Relaxed structures: PtNiSi2

One point defect at a time was put into PtNiSi2: Si vacancy (next to 4 Ni, 2 Pt and 4 Si); Si vacancy (next to 2 Ni, 4 Pt and 4 Si); Pt vacancy. The perfect cell has 32 atoms. Its lattice was held, and the atoms relaxed.

A neutral Si vacancy (next to 4 Ni, 2 Pt and 4 Si) in PtNiSi2 (P4mm), 32-atom cell, relaxed in PBEsol (VASP):
{"group": "I4mm", "cell": {"a": 9.238, "c": 9.695}, "sites": [["Ni", "8d", 0, 0.2519, 0.3381], ["Ni", "8d", 0, 0.26, 0.8359], ["Pt", "2a", 0, 0, 0.1765], ["Pt", "2a", 0, 0, 0.6729], ["Pt", "4b", 0, 0.5, 0.1649], ["Pt", "8c", 0.2465, 0.2465, 0.672], ["Si", "2a", 0, 0, 0.4213], ["Si", "4b", 0, 0.5, 0.4168], ["Si", "8c", 0.2429, 0.2429, 0.9188], ["Si", "8d", 0, 0.2381, 0.0719], ["Si", "8d", 0, 0.2488, 0.5752]]}

A neutral Si vacancy (next to 2 Ni, 4 Pt and 4 Si) in PtNiSi2 (P4mm), 32-atom cell, relaxed in PBEsol (VASP):
{"group": "I4mm", "cell": {"a": 9.238, "c": 9.695}, "sites": [["Ni", "2a", 0, 0, 0.3182], ["Ni", "2a", 0, 0, 0.8422], ["Ni", "4b", 0, 0.5, 0.3402], ["Ni", "8c", 0.2477, 0.2477, 0.8365], ["Pt", "8d", 0, 0.2502, 0.67], ["Pt", "8d", 0, 0.254, 0.1706], ["Si", "2a", 0, 0, 0.0741], ["Si", "4b", 0, 0.5, 0.0743], ["Si", "8c", 0.2452, 0.2452, 0.5751], ["Si", "8d", 0, 0.2291, 0.4202], ["Si", "8d", 0, 0.2504, 0.9181]]}

A neutral Pt vacancy in PtNiSi2 (P4mm), 32-atom cell, relaxed in PBEsol (VASP):
{"group": "I4mm", "cell": {"a": 9.238, "c": 9.695}, "sites": [["Ni", "8d", 0, 0.2449, 0.8372], ["Ni", "8d", 0, 0.2534, 0.3349], ["Pt", "2a", 0, 0, 0.1756], ["Pt", "4b", 0, 0.5, 0.1694], ["Pt", "8c", 0.2427, 0.2427, 0.6694], ["Si", "2a", 0, 0, 0.4306], ["Si", "2a", 0, 0, 0.9132], ["Si", "4b", 0, 0.5, 0.4192], ["Si", "8c", 0.2452, 0.2452, 0.9163], ["Si", "8d", 0, 0.2417, 0.5727], ["Si", "8d", 0, 0.2489, 0.0777]]}
